Computed properties of SrCaGe (F-43m)

This crystal was derived from SrCaSi (F-43m) by replacing Si by Ge.

Method
We optimised the atoms and lattice with plane-wave r2SCAN in VASP, keeping the symmetry. For comparison we relaxed it with the hybrid HSE06 (VASP).

Computing times, on virtual CPUs of a shared Intel Xeon server
Method | k-points | One run
r2SCAN (VASP) | 7×7×7 | not given
GLLB-SC (GPAW) | 7×7×7 | 53 s on 1 CPU
OFR2 (VASP) | 7×7×7 | not given
PBEsol0 (VASP) | 3×3×3 | not given
HSE06 (VASP) | 3×3×3 | not given
One run is the wall time to compute the 3-atom cell from scratch, at fixed geometry with those k-points, plus any analysis of its bands, orbitals and charges, which differs between methods. Semilocal runs correct the energies, forces and stresses of PBEsol0 (VASP) and HSE06 (VASP) for a coarse k-mesh, and a single run's time leaves them out.

A mobility here is the drift mobility that phonons alone allow, with no impurities, defects or alloy disorder; a Hall mobility can be 0.6 to 2 times that. It is from the Boltzmann equation at the r2SCAN geometry, with bands fitted to a separate HSE06 run and spin–orbit coupling added. The phonons and couplings are PBEsol's, as the program for them takes no meta-GGA. The phonons are adjusted to match the speeds of sound and zone-centre vibrations of r2SCAN (VASP), and PBEsol's permittivity is lowered by a rule tuned to measured ones. In tests with r2SCAN the mobility was 0.7 to 1.2 times the highest measured one for the purest crystals (Si, Ge, GaAs and InP). Across 33 crystals this ratio was typically 1.3, as it was with PBEsol, and between 0.8 and 5 in four cases out of five. A change of under about 10% can be numerical. The HSE06 k-mesh is coarse, which can put its gap about 0.05 eV off.

Structure
data_SrCaGe
_symmetry_space_group_name_H-M 'F-43m'
_symmetry_Int_Tables_number 216
_cell_length_a 7.424
_cell_length_b 7.424
_cell_length_c 7.424
_cell_angle_alpha 90
_cell_angle_beta 90
_cell_angle_gamma 90
loop_
_atom_site_label
_atom_site_fract_x
_atom_site_fract_y
_atom_site_fract_z
Ge1 0.25 0.25 0.25
Ca1 0 0 0.5
Sr1 0 0 0

Properties
Property | r2SCAN | HSE06
Band gap (eV) | 0.69 | 0.93
Formation energy (eV/atom) | −0.668 | −0.588
Volume per atom (Å³) | 34.09 | 34.39
Electron mobility at 300 K (mean over directions), in cm²/(V s) | 77.8 | n/a

In r2SCAN the gap is direct; the valence edge is mainly Ge p; the conduction edge is mainly Ca d and Sr d. GLLB-SC in the program GPAW disagrees on the band gap, giving 1.38 eV. LDA in the program GPAW disagrees on the band gap, giving 0.33 eV.

Stability
At 0 K, r2SCAN finds no imaginary vibration at the zone centre.